Relaxed structures: LiLu2NbO6

In LiLu2NbO6, every Li atom was replaced by Na or K. Each began in the structure of LiLu2NbO6, and the atoms and the lattice relaxed within its symmetry.

LiLu2NbO6 (R3), relaxed in r2SCAN (our DFT code):
{"group": "R3", "cell": {"a": 5.444, "c": 14.771}, "sites": [["Li", "3a", 0, 0, 0.9697], ["Lu", "3a", 0, 0, 0.2142], ["Lu", "3a", 0, 0, 0.7134], ["Nb", "3a", 0, 0, 0.508], ["O", "9b", 0.0057, 0.7186, 0.6037], ["O", "9b", 0.0326, 0.3401, 0.1156]]}

LiLu2NbO6 (R3), relaxed in AM05 (VASP):
{"group": "R3", "cell": {"a": 5.441, "c": 14.808}, "sites": [["Li", "3a", 0, 0, 0.0325], ["Lu", "3a", 0, 0, 0.287], ["Lu", "3a", 0, 0, 0.7865], ["Nb", "3a", 0, 0, 0.4913], ["O", "9b", 0.0082, 0.3652, 0.2169], ["O", "9b", 0.0516, 0.6703, 0.0629]]}

LiLu2NbO6 (R3), relaxed in HSE06 (our DFT code):
{"group": "R3", "cell": {"a": 5.449, "c": 14.997}, "sites": [["Li", "3a", 0, 0, 0.9584], ["Lu", "3a", 0, 0, 0.2135], ["Lu", "3a", 0, 0, 0.7126], ["Nb", "3a", 0, 0, 0.5098], ["O", "9b", 0.0035, 0.7187, 0.6039], ["O", "9b", 0.0306, 0.3458, 0.1191]]}

LiLu2NbO6 (R3), relaxed in HSE03+SOC (our DFT code):
{"group": "R3", "cell": {"a": 5.449, "c": 14.997}, "sites": [["Li", "3a", 0, 0, 0.9584], ["Lu", "3a", 0, 0, 0.2134], ["Lu", "3a", 0, 0, 0.7125], ["Nb", "3a", 0, 0, 0.5098], ["O", "9b", 0.0032, 0.7185, 0.604], ["O", "9b", 0.0303, 0.3456, 0.1191]]}

LiLu2NbO6 (R3), relaxed in BLYP (SIESTA):
{"group": "R3", "cell": {"a": 5.55, "c": 15.403}, "sites": [["Li", "3a", 0, 0, 0.9532], ["Lu", "3a", 0, 0, 0.2138], ["Lu", "3a", 0, 0, 0.7113], ["Nb", "3a", 0, 0, 0.5095], ["O", "9b", 0.0258, 0.3466, 0.1204], ["O", "9b", 0.0498, 0.6679, 0.2714]]}

NaLu2NbO6 (R3), relaxed in PBEsol (our DFT code):
{"group": "R3", "cell": {"a": 5.536, "c": 14.748}, "sites": [["Lu", "3a", 0, 0, 0.2091], ["Lu", "3a", 0, 0, 0.713], ["Na", "3a", 0, 0, 0.9874], ["Nb", "3a", 0, 0, 0.5076], ["O", "9b", 0.0316, 0.3433, 0.1133], ["O", "9b", 0.0755, 0.695, 0.2687]]}

NaLu2NbO6 (R3), relaxed in HSE06 (our DFT code):
{"group": "R3", "cell": {"a": 5.559, "c": 14.857}, "sites": [["Lu", "3a", 0, 0, 0.2092], ["Lu", "3a", 0, 0, 0.7126], ["Na", "3a", 0, 0, 0.9865], ["Nb", "3a", 0, 0, 0.5081], ["O", "9b", 0.0338, 0.3469, 0.1143], ["O", "9b", 0.0759, 0.6934, 0.268]]}

NaLu2NbO6 (R3), relaxed in HSE03+SOC (our DFT code):
{"group": "R3", "cell": {"a": 5.558, "c": 14.86}, "sites": [["Lu", "3a", 0, 0, 0.2092], ["Lu", "3a", 0, 0, 0.7126], ["Na", "3a", 0, 0, 0.9865], ["Nb", "3a", 0, 0, 0.508], ["O", "9b", 0.0335, 0.3468, 0.1143], ["O", "9b", 0.0761, 0.6937, 0.268]]}

NaLu2NbO6 (R3), relaxed in BLYP (SIESTA):
{"group": "R3", "cell": {"a": 5.658, "c": 15.192}, "sites": [["Lu", "3a", 0, 0, 0.2881], ["Lu", "3a", 0, 0, 0.7904], ["Na", "3a", 0, 0, 0.0143], ["Nb", "3a", 0, 0, 0.4926], ["O", "9b", 0.013, 0.3645, 0.219], ["O", "9b", 0.0299, 0.7432, 0.3981]]}

KLu2NbO6 (R3), relaxed in PBEsol (our DFT code):
{"group": "R3", "cell": {"a": 5.633, "c": 15.15}, "sites": [["K", "3a", 0, 0, 0.9713], ["Lu", "3a", 0, 0, 0.202], ["Lu", "3a", 0, 0, 0.7129], ["Nb", "3a", 0, 0, 0.5113], ["O", "9b", 0.0224, 0.3552, 0.1182], ["O", "9b", 0.1234, 0.7529, 0.2704]]}

KLu2NbO6 (R3), relaxed in AM05 (VASP):
{"group": "R3", "cell": {"a": 5.649, "c": 15.228}, "sites": [["K", "3a", 0, 0, 0.9705], ["Lu", "3a", 0, 0, 0.2019], ["Lu", "3a", 0, 0, 0.7126], ["Nb", "3a", 0, 0, 0.5115], ["O", "9b", 0.0009, 0.3105, 0.4521], ["O", "9b", 0.1252, 0.7543, 0.2702]]}

KLu2NbO6 (R3), relaxed in HSE06 (our DFT code):
{"group": "R3", "cell": {"a": 5.663, "c": 15.261}, "sites": [["K", "3a", 0, 0, 0.028], ["Lu", "3a", 0, 0, 0.2876], ["Lu", "3a", 0, 0, 0.7974], ["Nb", "3a", 0, 0, 0.4886], ["O", "9b", 0.0255, 0.3577, 0.2143], ["O", "9b", 0.0397, 0.5838, 0.064]]}

KLu2NbO6 (R3), relaxed in HSE03+SOC (our DFT code):
{"group": "R3", "cell": {"a": 5.663, "c": 15.261}, "sites": [["K", "3a", 0, 0, 0.9721], ["Lu", "3a", 0, 0, 0.2026], ["Lu", "3a", 0, 0, 0.7124], ["Nb", "3a", 0, 0, 0.5114], ["O", "9b", 0.0012, 0.3091, 0.4523], ["O", "9b", 0.1227, 0.7498, 0.2693]]}

KLu2NbO6 (R3), relaxed in BLYP (SIESTA):
{"group": "R3", "cell": {"a": 5.766, "c": 15.548}, "sites": [["K", "3a", 0, 0, 0.9732], ["Lu", "3a", 0, 0, 0.204], ["Lu", "3a", 0, 0, 0.7121], ["Nb", "3a", 0, 0, 0.5102], ["O", "9b", 0.0013, 0.3105, 0.4517], ["O", "9b", 0.1209, 0.7489, 0.2695]]}
